Crystal record: YPt5Zn7 (Imm2)

YPt5Zn7 was built from YCo5Zn7 (Imm2) by replacing Co by Pt.

PBEsol: plane-wave DFT, gave the structure
HSE06: hybrid DFT, at the PBEsol geometry
PET-OMat-S: machine-learned potential, relaxed for itself
r2SCAN: meta-GGA DFT, relaxed for itself

Computing times, on virtual CPUs of a shared Intel Xeon server
Method | k-points | One run
PBEsol | 7×7×7 | 2.9 min on 1 CPU
r2SCAN | 7×7×7 | 2.8 min on 1 CPU
HSE06 | 7×7×7 | 1.8 min on 16 CPUs
HSEsol | 7×7×7 | 1.7 min on 16 CPUs
PET-OMat-S | n/a | under 1 s on 1 CPU
One run is the wall time to compute the 13-atom cell from scratch, at fixed geometry with those k-points, plus any analysis of its bands, orbitals and charges, which differs between methods.

HSE06 tends to make a metal's bands too wide and its moments too large, so a GGA is often nearer to measurement. The density of states is a broadened average over interpolated bands, and can be 20% or more from the value at the Fermi level itself.

{"space_group": "Imm2 (No. 44)", "abc_angstrom": [5.406, 8.86, 8.537], "angles": [90, 90, 90], "sites": [["Pt", "2b", 0.5, 0, 0.2001], ["Pt", "8e", 0.2483, 0.2604, 0.2362], ["Zn", "2a", 0, 0, 0.6433], ["Zn", "2a", 0, 0, 0.3372], ["Zn", "2b", 0, 0.5, 0.2614], ["Zn", "4d", 0, 0.289, 0.4877], ["Zn", "4d", 0, 0.349, 0.9765], ["Y", "2a", 0, 0, 0.9977]]}

Method | Formation energy (eV/atom) | Volume per atom (Å³) | Density of states within 0.4 eV of E_F (states/eV per atom) | Highest phonon at Γ (cm⁻¹)
PBEsol | −0.542 | 15.73 | 0.37 | n/a
HSE06 | n/a | n/a | 0.30 | n/a
PET-OMat-S | −0.563 | 16.50 | n/a | 267
r2SCAN | −0.600 | 15.97 | 0.35 | 279

It has no band gap in PBEsol. It has none in HSE06 or HSEsol either.

At 0 K, r2SCAN finds it unstable, with imaginary vibration at the zone centre (down to 30i cm⁻¹).